Relaxed structures: CdZn3O4

In CdZn3O4, a fraction x of the Zn atoms was replaced by Mg. Every composition used one cell of 8 atoms with 3 of these sites, and the atoms and the lattice relaxed.

CdZn3O4 (Pm), relaxed in revPBE+D3(BJ) (CP2K):
{"group": "Pm", "cell": {"a": 5.428, "b": 3.322, "c": 5.857, "beta": 90.53}, "sites": [["Cd", "1a", 0.995, 0, 0.6599], ["O", "1a", 0.1325, 0, 0.3099], ["O", "1a", 0.5853, 0, 0.6637], ["O", "1b", 0.138, 0.5, 0.8612], ["O", "1b", 0.6289, 0.5, 0.1689], ["Zn", "1a", 0.5, 0, 0.3264], ["Zn", "1b", 0.4999, 0.5, 0.8426], ["Zn", "1b", 0.9992, 0.5, 0.1674]]}

CdMgZn2O4 (Pm), relaxed in PBEsol (VASP):
{"group": "Pm", "cell": {"a": 5.356, "b": 3.315, "c": 5.799, "beta": 90.63}, "sites": [["Cd", "1a", 0.9956, 0, 0.658], ["Mg", "1b", 0.4989, 0.5, 0.8407], ["O", "1a", 0.1334, 0, 0.3079], ["O", "1a", 0.5846, 0, 0.6674], ["O", "1b", 0.1356, 0.5, 0.8594], ["O", "1b", 0.6272, 0.5, 0.1692], ["Zn", "1a", 0.5045, 0, 0.3299], ["Zn", "1b", 0.9991, 0.5, 0.1674]]}

CdMg2ZnO4 (Pm), relaxed in PBEsol (VASP):
{"group": "Pm", "cell": {"a": 5.32, "b": 3.329, "c": 5.816, "beta": 90.41}, "sites": [["Cd", "1a", 0.9997, 0, 0.6604], ["Mg", "1b", 0.0031, 0.5, 0.171], ["Mg", "1b", 0.499, 0.5, 0.8382], ["O", "1a", 0.1294, 0, 0.309], ["O", "1a", 0.5838, 0, 0.6651], ["O", "1b", 0.1333, 0.5, 0.8622], ["O", "1b", 0.6274, 0.5, 0.1666], ["Zn", "1a", 0.5031, 0, 0.3275]]}
